Computed properties of La2Rh4NiPtB2 (I4/mmm)

This crystal was derived from YRh2PtB (P4/mmm) by replacing Y by La, then replacing 50% of the Pt by Ni in an ordered pattern.

Our DFT code relaxed the cell in r2SCAN, with our DFT code's soft PAW datasets, plane waves to 500 eV, Gaussian smearing of 0.1 eV. A copy was also relaxed with the hybrid HSE06 (our DFT code), PBEsol (our DFT code) and the machine-learned potential PET-OMat-S.

Computing times, on virtual CPUs of a shared AMD EPYC server
Method | k-points | One run
r2SCAN (our DFT code) | 7×7×7 | 47 s on 1 CPU
PBEsol (our DFT code) | 7×7×7 | 35 s on 1 CPU
r2SCAN+rVV10 (our DFT code) | 7×7×7 | 33 s on 1 CPU
r2SCAN-L (VASP) | 7×7×7 | not given
HSE06 (our DFT code) | 7×7×7 | 55 s on 8 CPUs
HISS (our DFT code) | 7×7×7 | 53 s on 8 CPUs
PET-OMat-S | n/a | under 1 s on 1 CPU
One run is the wall time to compute the 10-atom cell from scratch, at fixed geometry with those k-points, plus any analysis of its bands, orbitals and charges, which differs between methods.

The properties listed below are for a state with no moment on Ni. HSE06 tends to make a metal's bands too wide and its moments too large, so a GGA is often nearer to measurement. The density of states is a broadened average over interpolated bands, and can be 20% or more from the value at the Fermi level itself.

Property | r2SCAN | HSE06 | PBEsol | PET-OMat-S
Formation energy (eV/atom) | −0.713 | −0.857 | −0.669 | −0.678
Volume per atom (Å³) | 15.34 | 15.17 | 14.98 | 15.55
Bulk modulus (GPa) | n/a | 177 | 181 | 158
Density of states within 0.4 eV of E_F (states/eV per atom) | 0.20 | 0.13 | 0.21 | n/a
Shear modulus (GPa) | n/a | 64 | 62 | 55
Debye temperature from elasticity (K) | n/a | 332 | 326 | 311

It has no band gap in r2SCAN. It has none in HSE06 or HISS either.

At 0 K, r2SCAN finds no imaginary vibration at the zone centre.

data_La2Rh4NiPtB2
_symmetry_space_group_name_H-M 'I4/mmm'
_symmetry_Int_Tables_number 139
_cell_length_a 6.07
_cell_length_b 6.07
_cell_length_c 8.329
_cell_angle_alpha 90
_cell_angle_beta 90
_cell_angle_gamma 90
loop_
_atom_site_label
_atom_site_fract_x
_atom_site_fract_y
_atom_site_fract_z
B1 0 0 0.2395
La1 0 0.5 0
Rh1 0.25 0.25 0.25
Ni1 0 0 0
Pt1 0 0 0.5